Relaxed structures: Ti2AlC

In Ti2AlC, one C atom in 8 was replaced by N, O or S. All runs used one cell of 32 atoms, in which the atoms and the lattice relaxed.

N substituting for C in Ti2AlC (P63/mmc), 1 in 8, relaxed in r2SCAN:
{"group": "P-3m1", "cell": {"a": 6.096, "c": 13.678}, "sites": [["Al", "2d", "1/3", "2/3", 0.7511], ["Al", "6i", 0.166, 0.332, 0.2496], ["C", "1b", 0, 0, 0.5], ["C", "3e", 0, 0.5, 0], ["C", "3f", 0, 0.5, 0.5], ["N", "1a", 0, 0, 0], ["Ti", "2d", "1/3", "2/3", 0.0841], ["Ti", "2d", "1/3", "2/3", 0.4159], ["Ti", "6i", 0.1656, 0.3313, 0.917], ["Ti", "6i", 0.1667, 0.3334, 0.5838]]}

N substituting for C in Ti2AlC (P63/mmc), 1 in 8, relaxed in PBEsol:
{"group": "P-3m1", "cell": {"a": 6.063, "c": 13.598}, "sites": [["Al", "2d", "1/3", "2/3", 0.7511], ["Al", "6i", 0.1661, 0.3322, 0.2496], ["C", "1b", 0, 0, 0.5], ["C", "3e", 0, 0.5, 0], ["C", "3f", 0, 0.5, 0.5], ["N", "1a", 0, 0, 0], ["Ti", "2d", "1/3", "2/3", 0.0839], ["Ti", "2d", "1/3", "2/3", 0.4162], ["Ti", "6i", 0.1655, 0.331, 0.9172], ["Ti", "6i", 0.1667, 0.3334, 0.5836]]}

N substituting for C in Ti2AlC (P63/mmc), 1 in 8, relaxed in HSE06:
{"group": "P-3m1", "cell": {"a": 6.073, "c": 13.621}, "sites": [["Al", "2d", "1/3", "2/3", 0.7511], ["Al", "6i", 0.166, 0.3321, 0.2496], ["C", "1b", 0, 0, 0.5], ["C", "3e", 0, 0.5, 0], ["C", "3f", 0, 0.5, 0.5], ["N", "1a", 0, 0, 0], ["Ti", "2d", "1/3", "2/3", 0.0836], ["Ti", "2d", "1/3", "2/3", 0.4164], ["Ti", "6i", 0.1657, 0.3313, 0.9174], ["Ti", "6i", 0.1667, 0.3334, 0.5834]]}

N substituting for C in Ti2AlC (P63/mmc), 1 in 8, relaxed in HSE03:
{"group": "P-3m1", "cell": {"a": 6.077, "c": 13.632}, "sites": [["Al", "2d", "1/3", "2/3", 0.7511], ["Al", "6i", 0.166, 0.3321, 0.2496], ["C", "1b", 0, 0, 0.5], ["C", "3e", 0, 0.5, 0], ["C", "3f", 0, 0.5, 0.5], ["N", "1a", 0, 0, 0], ["Ti", "2d", "1/3", "2/3", 0.0836], ["Ti", "2d", "1/3", "2/3", 0.4163], ["Ti", "6i", 0.1657, 0.3313, 0.9173], ["Ti", "6i", 0.1667, 0.3334, 0.5834]]}

O substituting for C in Ti2AlC (P63/mmc), 1 in 8, relaxed in r2SCAN:
{"group": "P-3m1", "cell": {"a": 6.094, "c": 13.648}, "sites": [["Al", "2d", "1/3", "2/3", 0.7512], ["Al", "6i", 0.1658, 0.3316, 0.2494], ["C", "1b", 0, 0, 0.5], ["C", "3e", 0, 0.5, 0], ["C", "3f", 0, 0.5, 0.5], ["O", "1a", 0, 0, 0], ["Ti", "2d", "1/3", "2/3", 0.0848], ["Ti", "2d", "1/3", "2/3", 0.4156], ["Ti", "6i", 0.1667, 0.3333, 0.5841], ["Ti", "6i", 0.1678, 0.3355, 0.9159]]}

O substituting for C in Ti2AlC (P63/mmc), 1 in 8, relaxed in PBEsol:
{"group": "P-3m1", "cell": {"a": 6.06, "c": 13.572}, "sites": [["Al", "2d", "1/3", "2/3", 0.7513], ["Al", "6i", 0.166, 0.332, 0.2495], ["C", "1b", 0, 0, 0.5], ["C", "3e", 0, 0.5, 0], ["C", "3f", 0, 0.5, 0.5], ["O", "1a", 0, 0, 0], ["Ti", "2d", "1/3", "2/3", 0.0846], ["Ti", "2d", "1/3", "2/3", 0.4159], ["Ti", "6i", 0.1667, 0.3334, 0.5839], ["Ti", "6i", 0.1675, 0.3349, 0.9164]]}

O substituting for C in Ti2AlC (P63/mmc), 1 in 8, relaxed in HSE06:
{"group": "P-3m1", "cell": {"a": 6.073, "c": 13.584}, "sites": [["Al", "2d", "1/3", "2/3", 0.7512], ["Al", "6i", 0.1658, 0.3316, 0.2493], ["C", "1b", 0, 0, 0.5], ["C", "3e", 0, 0.5, 0], ["C", "3f", 0, 0.5, 0.5], ["O", "1a", 0, 0, 0], ["Ti", "2d", "1/3", "2/3", 0.0843], ["Ti", "2d", "1/3", "2/3", 0.416], ["Ti", "6i", 0.1667, 0.3334, 0.5837], ["Ti", "6i", 0.1679, 0.3357, 0.9164]]}

O substituting for C in Ti2AlC (P63/mmc), 1 in 8, relaxed in HSE03:
{"group": "P-3m1", "cell": {"a": 6.077, "c": 13.595}, "sites": [["Al", "2d", "1/3", "2/3", 0.7512], ["Al", "6i", 0.1658, 0.3316, 0.2493], ["C", "1b", 0, 0, 0.5], ["C", "3e", 0, 0.5, 0], ["C", "3f", 0, 0.5, 0.5], ["O", "1a", 0, 0, 0], ["Ti", "2d", "1/3", "2/3", 0.0844], ["Ti", "2d", "1/3", "2/3", 0.416], ["Ti", "6i", 0.1667, 0.3334, 0.5837], ["Ti", "6i", 0.1679, 0.3358, 0.9164]]}

S substituting for C in Ti2AlC (P63/mmc), 1 in 8, relaxed in r2SCAN:
{"group": "P-3m1", "cell": {"a": 6.17, "c": 13.726}, "sites": [["Al", "2d", "1/3", "2/3", 0.7451], ["Al", "6i", 0.1689, 0.3378, 0.2512], ["C", "1b", 0, 0, 0.5], ["C", "3e", 0, 0.5, 0], ["C", "3f", 0, 0.5, 0.5], ["S", "1a", 0, 0, 0], ["Ti", "2d", "1/3", "2/3", 0.0846], ["Ti", "2d", "1/3", "2/3", 0.4174], ["Ti", "6i", 0.1663, 0.3327, 0.5834], ["Ti", "6i", 0.1782, 0.3563, 0.9106]]}

S substituting for C in Ti2AlC (P63/mmc), 1 in 8, relaxed in PBEsol:
{"group": "P-3m1", "cell": {"a": 6.131, "c": 13.653}, "sites": [["Al", "2d", "1/3", "2/3", 0.7449], ["Al", "6i", 0.1685, 0.337, 0.2513], ["C", "1b", 0, 0, 0.5], ["C", "3e", 0, 0.5, 0], ["C", "3f", 0, 0.5, 0.5], ["S", "1a", 0, 0, 0], ["Ti", "2d", "1/3", "2/3", 0.0845], ["Ti", "2d", "1/3", "2/3", 0.4175], ["Ti", "6i", 0.1663, 0.3327, 0.583], ["Ti", "6i", 0.1782, 0.3564, 0.9109]]}

S substituting for C in Ti2AlC (P63/mmc), 1 in 8, relaxed in HSE06:
{"group": "P-3m1", "cell": {"a": 6.153, "c": 13.637}, "sites": [["Al", "2d", "1/3", "2/3", 0.7453], ["Al", "6i", 0.1685, 0.337, 0.251], ["C", "1b", 0, 0, 0.5], ["C", "3e", 0, 0.5, 0], ["C", "3f", 0, 0.5, 0.5], ["S", "1a", 0, 0, 0], ["Ti", "2d", "1/3", "2/3", 0.0842], ["Ti", "2d", "1/3", "2/3", 0.4176], ["Ti", "6i", 0.1663, 0.3326, 0.5831], ["Ti", "6i", 0.1781, 0.3562, 0.9114]]}

S substituting for C in Ti2AlC (P63/mmc), 1 in 8, relaxed in HSE03:
{"group": "P-3m1", "cell": {"a": 6.155, "c": 13.656}, "sites": [["Al", "2d", "1/3", "2/3", 0.7453], ["Al", "6i", 0.1685, 0.3371, 0.2511], ["C", "1b", 0, 0, 0.5], ["C", "3e", 0, 0.5, 0], ["C", "3f", 0, 0.5, 0.5], ["S", "1a", 0, 0, 0], ["Ti", "2d", "1/3", "2/3", 0.0843], ["Ti", "2d", "1/3", "2/3", 0.4176], ["Ti", "6i", 0.1663, 0.3327, 0.583], ["Ti", "6i", 0.1781, 0.3563, 0.9113]]}
